Relaxed structures from a DFT study of interstitial Mg in Cu2O (Pn-3m)

They can include metastable forms and reference structures, such as a clean host or a free molecule. Learned potentials proposed many of the starting structures, and made any amorphous part.

A periodic cell (Cu36MgO18, charge +2), relaxed in DD-RSH-CAM:
55
Lattice="0 -4.2466 -8.4931 -8.4931 0 4.2466 -4.2466 8.4931 0" pbc="T T T"
O -3.22 0.967 -7.389
Cu -4.216 -2.157 -6.457
Cu -2.116 -0.112 -6.352
Cu -6.284 0 -6.397
Cu -6.441 4.194 -6.427
Cu -4.454 1.873 -6.342
O -9.663 3.065 -5.403
O -1.095 -1.218 -5.268
O -5.151 -1.004 -5.346
O -5.407 3.108 -5.329
Cu -6.335 -2.035 -4.39
Cu -8.52 4.152 -4.434
Cu -2.292 -2.244 -4.257
Cu -4.073 0.06 -4.255
Cu -10.682 2.032 -4.252
Cu -8.272 -4.088 -4.231
Cu -8.472 -0.021 -4.177
Cu -6.427 2.063 -4.183
Cu -4.356 4.176 -4.237
O -2.98 1.202 -3.268
O -7.105 -3.132 -3.075
O -7.438 1.013 -3.05
O -7.759 5.295 -3.137
Cu -1.834 0.278 -2.157
Cu -4.176 2.158 -2.21
Cu -6.492 4.264 -2.181
Mg -9.536 5.324 -2.186
Cu -8.399 -2.177 -2.079
Cu -3.387 -1.445 -2.058
Cu -6.331 -0.14 -2.101
Cu -8.504 2.225 -2.13
Cu -11.396 3.56 -2.113
Cu -4.259 6.395 -2.116
O -5.271 -1.414 -1.196
O -5.326 3.197 -1.201
O -9.524 3.545 -1.24
O -5.162 7.612 -1.045
Cu -4.323 -0.178 -0.083
Cu -6.353 2.12 -0.116
Cu -10.457 2.356 -0.086
Cu -4.257 4.197 -0.062
Cu -8.5 -0.061 -0.05
Cu -2.118 2.091 -0.025
Cu -6.215 6.489 -0.005
Cu -8.369 4.274 0.055
Cu -10.667 6.317 0.098
O -3.246 0.967 0.936
O -7.424 1.077 0.962
O -7.277 5.382 1.04
O -11.776 5.221 1.095
Cu -6.398 -0.036 2.021
Cu -8.405 2.181 2.081
Cu -8.486 6.318 2.078
Cu -10.622 4.216 2.154
O -9.495 3.173 3.198
